Relaxed structures: Sc2HfS4

In Sc2HfS4, every Hf atom was replaced by Ti or Zr. Each began in the structure of Sc2HfS4, and the atoms and the lattice relaxed within its symmetry.

Sc2HfS4 (Cmmm), relaxed in rVV10 (VASP):
{"group": "Cmmm", "cell": {"a": 7.414, "b": 10.323, "c": 3.665}, "sites": [["Hf", "2c", 0, 0.5, 0.5], ["S", "4g", 0.2477, 0.5, 0], ["S", "4j", 0, 0.2463, 0.5], ["Sc", "4e", 0.25, 0.25, 0]]}

Sc2HfS4 (Cmmm), relaxed in r2SCAN-L (VASP):
{"group": "Cmmm", "cell": {"a": 7.368, "b": 10.245, "c": 3.631}, "sites": [["Hf", "2c", 0, 0.5, 0.5], ["S", "4g", 0.2456, 0.5, 0], ["S", "4j", 0, 0.2474, 0.5], ["Sc", "4e", 0.25, 0.25, 0]]}

Sc2HfS4 (Cmmm), relaxed in HSE12s (our DFT code):
{"group": "Cmmm", "cell": {"a": 7.371, "b": 10.216, "c": 3.62}, "sites": [["Hf", "2c", 0, 0.5, 0.5], ["S", "4g", 0.2461, 0.5, 0], ["S", "4j", 0, 0.2461, 0.5], ["Sc", "4e", 0.25, 0.25, 0]]}

Sc2HfS4 (Cmmm), relaxed in HSE06 (our DFT code):
{"group": "Cmmm", "cell": {"a": 7.377, "b": 10.224, "c": 3.62}, "sites": [["Hf", "2c", 0, 0.5, 0.5], ["S", "4g", 0.2462, 0.5, 0], ["S", "4j", 0, 0.2459, 0.5], ["Sc", "4e", 0.25, 0.25, 0]]}

Sc2HfS4 (Cmmm), relaxed in WC (SIESTA):
{"group": "Cmmm", "cell": {"a": 7.296, "b": 10.142, "c": 3.596}, "sites": [["Hf", "2c", 0, 0.5, 0.5], ["S", "4g", 0.2496, 0.5, 0], ["S", "4j", 0, 0.2449, 0.5], ["Sc", "4e", 0.25, 0.25, 0]]}

Sc2TiS4 (Cmmm), relaxed in rVV10 (VASP):
{"group": "Cmmm", "cell": {"a": 7.431, "b": 10.177, "c": 3.601}, "sites": [["S", "4g", 0.2368, 0.5, 0], ["S", "4j", 0, 0.2489, 0.5], ["Sc", "4e", 0.25, 0.25, 0], ["Ti", "2c", 0, 0.5, 0.5]]}

Sc2TiS4 (Cmmm), relaxed in r2SCAN (our DFT code):
{"group": "Cmmm", "cell": {"a": 7.398, "b": 10.127, "c": 3.578}, "sites": [["S", "4g", 0.2345, 0.5, 0], ["S", "4j", 0, 0.2502, 0.5], ["Sc", "4e", 0.25, 0.25, 0], ["Ti", "2c", 0, 0.5, 0.5]]}

Sc2TiS4 (Cmmm), relaxed in r2SCAN-L (VASP):
{"group": "Cmmm", "cell": {"a": 7.379, "b": 10.104, "c": 3.572}, "sites": [["S", "4g", 0.2353, 0.5, 0], ["S", "4j", 0, 0.2496, 0.5], ["Sc", "4e", 0.25, 0.25, 0], ["Ti", "2c", 0, 0.5, 0.5]]}

Sc2TiS4 (Cmmm), relaxed in HSE12s (our DFT code):
{"group": "Cmmm", "cell": {"a": 7.37, "b": 10.109, "c": 3.564}, "sites": [["S", "4g", 0.2321, 0.5, 0], ["S", "4j", 0, 0.2499, 0.5], ["Sc", "4e", 0.25, 0.25, 0], ["Ti", "2c", 0, 0.5, 0.5]]}

Sc2TiS4 (Cmmm), relaxed in HSE06 (our DFT code):
{"group": "Cmmm", "cell": {"a": 7.378, "b": 10.109, "c": 3.559}, "sites": [["S", "4g", 0.2329, 0.5, 0], ["S", "4j", 0, 0.2497, 0.5], ["Sc", "4e", 0.25, 0.25, 0], ["Ti", "2c", 0, 0.5, 0.5]]}

Sc2TiS4 (Cmmm), relaxed in WC (SIESTA):
{"group": "Cmmm", "cell": {"a": 7.323, "b": 10.017, "c": 3.533}, "sites": [["S", "4g", 0.2385, 0.5, 0], ["S", "4j", 0, 0.2482, 0.5], ["Sc", "4e", 0.25, 0.25, 0], ["Ti", "2c", 0, 0.5, 0.5]]}

Sc2ZrS4 (Cmmm), relaxed in rVV10 (VASP):
{"group": "Cmmm", "cell": {"a": 7.428, "b": 10.324, "c": 3.678}, "sites": [["S", "4g", 0.249, 0, 0], ["S", "4j", 0, 0.2437, 0.5], ["Sc", "4e", 0.25, 0.25, 0], ["Zr", "2c", 0, 0.5, 0.5]]}

Sc2ZrS4 (Cmmm), relaxed in r2SCAN (our DFT code):
{"group": "Cmmm", "cell": {"a": 7.398, "b": 10.273, "c": 3.655}, "sites": [["S", "4g", 0.2485, 0.5, 0], ["S", "4j", 0, 0.245, 0.5], ["Sc", "4e", 0.25, 0.25, 0], ["Zr", "2c", 0, 0.5, 0.5]]}

Sc2ZrS4 (Cmmm), relaxed in r2SCAN-L (VASP):
{"group": "Cmmm", "cell": {"a": 7.381, "b": 10.248, "c": 3.648}, "sites": [["S", "4g", 0.2495, 0.5, 0], ["S", "4j", 0, 0.2444, 0.5], ["Sc", "4e", 0.25, 0.25, 0], ["Zr", "2c", 0, 0.5, 0.5]]}

Sc2ZrS4 (Cmmm), relaxed in HSE12s (our DFT code):
{"group": "Cmmm", "cell": {"a": 7.379, "b": 10.215, "c": 3.631}, "sites": [["S", "4g", 0.2483, 0.5, 0], ["S", "4j", 0, 0.2441, 0.5], ["Sc", "4e", 0.25, 0.25, 0], ["Zr", "2c", 0, 0.5, 0.5]]}

Sc2ZrS4 (Cmmm), relaxed in HSE06 (our DFT code):
{"group": "Cmmm", "cell": {"a": 7.385, "b": 10.223, "c": 3.631}, "sites": [["S", "4g", 0.2486, 0.5, 0], ["S", "4j", 0, 0.2439, 0.5], ["Sc", "4e", 0.25, 0.25, 0], ["Zr", "2c", 0, 0.5, 0.5]]}

Sc2ZrS4 (Cmmm), relaxed in WC (SIESTA):
{"group": "Cmmm", "cell": {"a": 7.309, "b": 10.146, "c": 3.61}, "sites": [["S", "4g", 0.247, 0, 0], ["S", "4j", 0, 0.2423, 0.5], ["Sc", "4e", 0.25, 0.25, 0], ["Zr", "2c", 0, 0.5, 0.5]]}

Sc2TiS4 (Cmmm), held on the lattice of Sc2HfS4, spin-polarized, relaxed in PBEsol (our DFT code):
{"group": "Cmmm", "cell": {"a": 7.295, "b": 10.126, "c": 3.586}, "sites": [["S", "4g", 0.2363, 0.5, 0], ["S", "4j", 0, 0.251, 0.5], ["Sc", "4e", 0.25, 0.25, 0], ["Ti", "2c", 0, 0.5, 0.5]]}

Sc2TiS4 (Cmmm), held on the lattice of Sc2HfS4, spin-polarized, relaxed in rVV10 (VASP):
{"group": "Cmmm", "cell": {"a": 7.414, "b": 10.323, "c": 3.665}, "sites": [["S", "4g", 0.2359, 0.5, 0], ["S", "4j", 0, 0.2507, 0.5], ["Sc", "4e", 0.25, 0.25, 0], ["Ti", "2c", 0, 0.5, 0.5]]}

Sc2TiS4 (Cmmm), held on the lattice of Sc2HfS4, spin-polarized, relaxed in r2SCAN (our DFT code) (doubtful):
{"group": "Cmmm", "cell": {"a": 7.386, "b": 10.269, "c": 3.638}, "sites": [["S", "4g", 0.2345, 0.5, 0], ["S", "4j", 0, 0.2506, 0.5], ["Sc", "4e", 0.25, 0.25, 0], ["Ti", "2c", 0, 0.5, 0.5]]}

Sc2TiS4 (Cmmm), held on the lattice of Sc2HfS4, spin-polarized, relaxed in r2SCAN-L (VASP) (doubtful):
{"group": "Cmmm", "cell": {"a": 7.368, "b": 10.245, "c": 3.631}, "sites": [["S", "4g", 0.235, 0.5, 0], ["S", "4j", 0, 0.2503, 0.5], ["Sc", "4e", 0.25, 0.25, 0], ["Ti", "2c", 0, 0.5, 0.5]]}

Sc2TiS4 (Cmmm), held on the lattice of Sc2HfS4, spin-polarized, relaxed in HSE12s (our DFT code):
{"group": "Cmmm", "cell": {"a": 7.371, "b": 10.217, "c": 3.62}, "sites": [["S", "4g", 0.2352, 0.5, 0], ["S", "4j", 0, 0.2507, 0.5], ["Sc", "4e", 0.25, 0.25, 0], ["Ti", "2c", 0, 0.5, 0.5]]}

Sc2TiS4 (Cmmm), held on the lattice of Sc2HfS4, spin-polarized, relaxed in HSE06 (our DFT code) (doubtful):
{"group": "Cmmm", "cell": {"a": 7.377, "b": 10.225, "c": 3.621}, "sites": [["S", "4g", 0.2352, 0.5, 0], ["S", "4j", 0, 0.2504, 0.5], ["Sc", "4e", 0.25, 0.25, 0], ["Ti", "2c", 0, 0.5, 0.5]]}

Sc2TiS4 (Cmmm), held on the lattice of Sc2HfS4, spin-polarized, relaxed in WC (SIESTA):
{"group": "Cmmm", "cell": {"a": 7.296, "b": 10.142, "c": 3.596}, "sites": [["S", "4g", 0.2376, 0.5, 0], ["S", "4j", 0, 0.2503, 0.5], ["Sc", "4e", 0.25, 0.25, 0], ["Ti", "2c", 0, 0.5, 0.5]]}
